Computed properties of Tl2LiInCl6 (P-3m1)

This crystal was built from Tl2CuInCl6 (P-3m1; itself made from TlCoCl3 by substitution) by replacing Cu by Li.

Structure relaxed by PBE in the program GPAW. Relaxed separately: the machine-learned potential MACE-MPA-0.

Computing times, on virtual CPUs of a shared server
Method | k-points | One run
PBE (GPAW) | 4×4×4 | 2.8 min on 2 CPUs
MACE-MPA-0 | n/a | under 1 s on 1 CPU
One run is the wall time to compute the 10-atom cell from scratch, at fixed geometry with those k-points, plus any analysis of its bands, orbitals and charges, which differs between methods.

Spin-orbit coupling is left out of the properties listed below, though the crystal holds Tl.

The crystal is trigonal (P-3m1). Its primitive cell in fractional coordinates:
a, b, c = 7.201, 7.201, 6.356 Å; α, β, γ = 90°, 90°, 120°
Cl 0.8375 0.6751 0.2598
Cl 0.8375 0.1625 0.2598
Cl 0.6751 0.8375 0.7402
Cl 0.1625 0.3249 0.7402
Cl 0.3249 0.1625 0.2598
Cl 0.1625 0.8375 0.7402
Li 0 0 0
In 0 0 0.5
Tl 0.3333 0.6667 0.337
Tl 0.6667 0.3333 0.663

Band gap (eV): PBE gives 3.56
Formation energy (eV/atom): PBE gives −1.260, MACE-MPA-0 gives −1.342
Volume per atom (Å³): PBE gives 28.54, MACE-MPA-0 gives 28.71
Harmonic-mean electron mass (m_e): PBE gives 0.907
Harmonic-mean hole mass (m_e): PBE gives 2.06

In PBE the gap is direct; the valence edge is mainly Cl p; the conduction edge is mainly In s and Cl p.

At 0 K, MACE-MPA-0 finds it unstable, with imaginary vibration at the zone centre (down to 41i cm⁻¹).